Relaxed structures: Al

In pure Al, every Al atom was replaced by Ti or Cu. Each began in the structure of Al, and the atoms and the lattice relaxed within its symmetry.

Ti (Fm-3m), relaxed in RPBE (GPAW):
{"group": "Fm-3m", "cell": {"a": 4.145}, "sites": [["Ti", "4a", 0, 0, 0]]}
